Relaxed structures: ScN

Biaxial strain was applied to ScN in the (001) plane. Positive strain is tensile. The atoms and the rest of the lattice relaxed, so that the only stress is the imposed one.

ScN (Fm-3m), -0.5% biaxial strain in the (001) plane, relaxed in r2SCAN (VASP):
{"group": "I4/mmm", "cell": {"a": 3.173, "c": 4.522}, "sites": [["N", "2b", 0, 0, 0.5], ["Sc", "2a", 0, 0, 0]]}

ScN (Fm-3m), -0.5% biaxial strain in the (001) plane, relaxed in PBEsol (VASP):
{"group": "I4/mmm", "cell": {"a": 3.147, "c": 4.484}, "sites": [["N", "2b", 0, 0, 0.5], ["Sc", "2a", 0, 0, 0]]}

ScN (Fm-3m), +0.5% biaxial strain in the (001) plane, relaxed in r2SCAN (VASP):
{"group": "I4/mmm", "cell": {"a": 3.205, "c": 4.498}, "sites": [["N", "2b", 0, 0, 0.5], ["Sc", "2a", 0, 0, 0]]}

ScN (Fm-3m), +0.5% biaxial strain in the (001) plane, relaxed in PBEsol (VASP):
{"group": "I4/mmm", "cell": {"a": 3.178, "c": 4.462}, "sites": [["N", "2b", 0, 0, 0.5], ["Sc", "2a", 0, 0, 0]]}

ScN (Fm-3m), +1% biaxial strain in the (001) plane, relaxed in r2SCAN (VASP):
{"group": "I4/mmm", "cell": {"a": 3.221, "c": 4.486}, "sites": [["N", "2b", 0, 0, 0.5], ["Sc", "2a", 0, 0, 0]]}

ScN (Fm-3m), +1% biaxial strain in the (001) plane, relaxed in PBEsol (VASP):
{"group": "I4/mmm", "cell": {"a": 3.194, "c": 4.451}, "sites": [["N", "2b", 0, 0, 0.5], ["Sc", "2a", 0, 0, 0]]}

ScN (Fm-3m), +1% biaxial strain in the (001) plane, relaxed in LDA (Quantum ESPRESSO):
{"group": "I4/mmm", "cell": {"a": 3.163, "c": 4.407}, "sites": [["N", "2b", 0, 0, 0.5], ["Sc", "2a", 0, 0, 0]]}

ScN (Fm-3m), +1% biaxial strain in the (001) plane, other dimensions held, relaxed in r2SCAN (VASP):
{"group": "I4/mmm", "cell": {"a": 3.221, "c": 4.51}, "sites": [["N", "2b", 0, 0, 0.5], ["Sc", "2a", 0, 0, 0]]}

ScN (Fm-3m), +1% biaxial strain in the (001) plane, other dimensions held, relaxed in PBEsol (VASP):
{"group": "I4/mmm", "cell": {"a": 3.194, "c": 4.473}, "sites": [["N", "2b", 0, 0, 0.5], ["Sc", "2a", 0, 0, 0]]}
